Relaxed structures: Mg15CdRh8

A second Cd atom was put on Mg sites at different distances from the first, in Cd-doped Mg2Rh. All runs used one cell of 24 atoms, in which the atoms and the lattice relaxed.

Mg15CdRh8 (Imm2), relaxed in r2SCAN:
{"group": "Imm2", "cell": {"a": 8.747, "b": 11.722, "c": 8.666}, "sites": [["Cd", "2a", 0, 0, 0.6928], ["Mg", "2a", 0, 0, 0.3106], ["Mg", "2b", 0, 0.5, 0.3077], ["Mg", "2b", 0, 0.5, 0.6936], ["Mg", "4c", 0.1933, 0.5, 0.0005], ["Mg", "4c", 0.1939, 0, 0.9996], ["Mg", "4d", 0, 0.2481, 0.1924], ["Mg", "4d", 0, 0.2487, 0.8062], ["Mg", "8e", 0.1931, 0.2503, 0.4996], ["Rh", "8e", 0.2464, 0.3735, 0.2501], ["Rh", "8e", 0.2495, 0.3752, 0.7498]]}

Mg15CdRh8 (Imm2), relaxed in PBEsol:
{"group": "Imm2", "cell": {"a": 8.747, "b": 11.577, "c": 8.682}, "sites": [["Cd", "2a", 0, 0, 0.6896], ["Mg", "2a", 0, 0, 0.3153], ["Mg", "2b", 0, 0.5, 0.3106], ["Mg", "2b", 0, 0.5, 0.6907], ["Mg", "4c", 0.1902, 0, 0.9994], ["Mg", "4c", 0.1907, 0.5, 0.0005], ["Mg", "4d", 0, 0.2482, 0.1894], ["Mg", "4d", 0, 0.2484, 0.8087], ["Mg", "8e", 0.1899, 0.2501, 0.4996], ["Rh", "8e", 0.2468, 0.3736, 0.2501], ["Rh", "8e", 0.2496, 0.3753, 0.7497]]}

Mg7CdRh4 (C2/m), close pair, relaxed in r2SCAN:
{"group": "C2/m", "cell": {"a": 14.6, "b": 8.791, "c": 8.639, "beta": 126.26}, "sites": [["Cd", "4i", 0.1254, 0.5, 0.1798], ["Mg", "4i", 0.1233, 0.5, 0.5641], ["Mg", "4i", 0.1258, 0, 0.68], ["Mg", "4i", 0.1267, 0, 0.0705], ["Mg", "8j", 0.1246, 0.1955, 0.3737], ["Mg", "8j", 0.1253, 0.3046, 0.8754], ["Rh", "4g", 0, 0.244, 0], ["Rh", "4h", 0, 0.2492, 0.5], ["Rh", "8j", 0.2482, 0.253, 0.7485]]}

Mg7CdRh4 (C2/m), close pair, relaxed in PBEsol:
{"group": "C2/m", "cell": {"a": 14.478, "b": 8.775, "c": 8.652, "beta": 126.69}, "sites": [["Cd", "4i", 0.1255, 0.5, 0.1844], ["Mg", "4i", 0.1233, 0.5, 0.5581], ["Mg", "4i", 0.1262, 0, 0.6839], ["Mg", "4i", 0.1265, 0, 0.0661], ["Mg", "8j", 0.1249, 0.1914, 0.3739], ["Mg", "8j", 0.1251, 0.3097, 0.8754], ["Rh", "4g", 0, 0.245, 0], ["Rh", "4h", 0, 0.2493, 0.5], ["Rh", "8j", 0.2482, 0.2528, 0.7486]]}

Mg7CdRh4 (C2), middle pair, relaxed in r2SCAN:
{"group": "C2", "cell": {"a": 11.756, "b": 12.345, "c": 8.519, "beta": 133.62}, "sites": [["Cd", "4c", 0.2225, 0.9723, 0.6947], ["Mg", "4c", 0.0256, 0.5264, 0.8038], ["Mg", "4c", 0.0279, 0.2777, 0.3061], ["Mg", "4c", 0.028, 0.0272, 0.8031], ["Mg", "4c", 0.0298, 0.779, 0.309], ["Mg", "4c", 0.221, 0.7225, 0.1957], ["Mg", "4c", 0.2227, 0.4726, 0.696], ["Mg", "4c", 0.2239, 0.2224, 0.1939], ["Rh", "2a", 0, 0.3713, 0], ["Rh", "2a", 0, 0.8753, 0], ["Rh", "2b", 0, 0.1291, 0.5], ["Rh", "2b", 0, 0.6243, 0.5], ["Rh", "4c", 0.2496, 0.3734, 0.9957], ["Rh", "4c", 0.25, 0.1266, 0.4963]]}

Mg7CdRh4 (C2), middle pair, relaxed in PBEsol:
{"group": "C2", "cell": {"a": 11.597, "b": 12.341, "c": 8.463, "beta": 133.22}, "sites": [["Cd", "4c", 0.2204, 0.22, 0.6904], ["Mg", "4c", 0.0276, 0.7786, 0.8083], ["Mg", "4c", 0.0298, 0.2788, 0.8062], ["Mg", "4c", 0.0301, 0.5298, 0.3103], ["Mg", "4c", 0.0326, 0.0321, 0.3151], ["Mg", "4c", 0.2188, 0.97, 0.1909], ["Mg", "4c", 0.2208, 0.7205, 0.6918], ["Mg", "4c", 0.2218, 0.4705, 0.1899], ["Rh", "2a", 0, 0.1251, 0], ["Rh", "2a", 0, 0.6218, 0], ["Rh", "2b", 0, 0.3784, 0.5], ["Rh", "2b", 0, 0.8743, 0.5], ["Rh", "4c", 0.2498, 0.8764, 0.5031], ["Rh", "4c", 0.2498, 0.6235, 0.9962]]}

Mg7CdRh4 (Imma), far pair, relaxed in r2SCAN:
{"group": "Imma", "cell": {"a": 8.799, "b": 11.778, "c": 8.641}, "sites": [["Cd", "4e", 0, 0.25, 0.305], ["Mg", "4e", 0, 0.25, 0.6925], ["Mg", "8f", 0.1952, 0, 0.5], ["Mg", "8h", 0, 0.0007, 0.8049], ["Mg", "8i", 0.1968, 0.25, 0.001], ["Rh", "8g", 0.25, 0.1216, 0.25], ["Rh", "8g", 0.25, 0.1254, 0.75]]}

Mg7CdRh4 (Imma), far pair, relaxed in PBEsol:
{"group": "Imma", "cell": {"a": 8.783, "b": 11.611, "c": 8.654}, "sites": [["Cd", "4e", 0, 0.25, 0.3103], ["Mg", "4e", 0, 0.25, 0.6861], ["Mg", "8f", 0.1906, 0, 0.5], ["Mg", "8h", 0, 0.0003, 0.8087], ["Mg", "8i", 0.1916, 0.25, 0.0011], ["Rh", "8g", 0.25, 0.1222, 0.25], ["Rh", "8g", 0.25, 0.1256, 0.75]]}
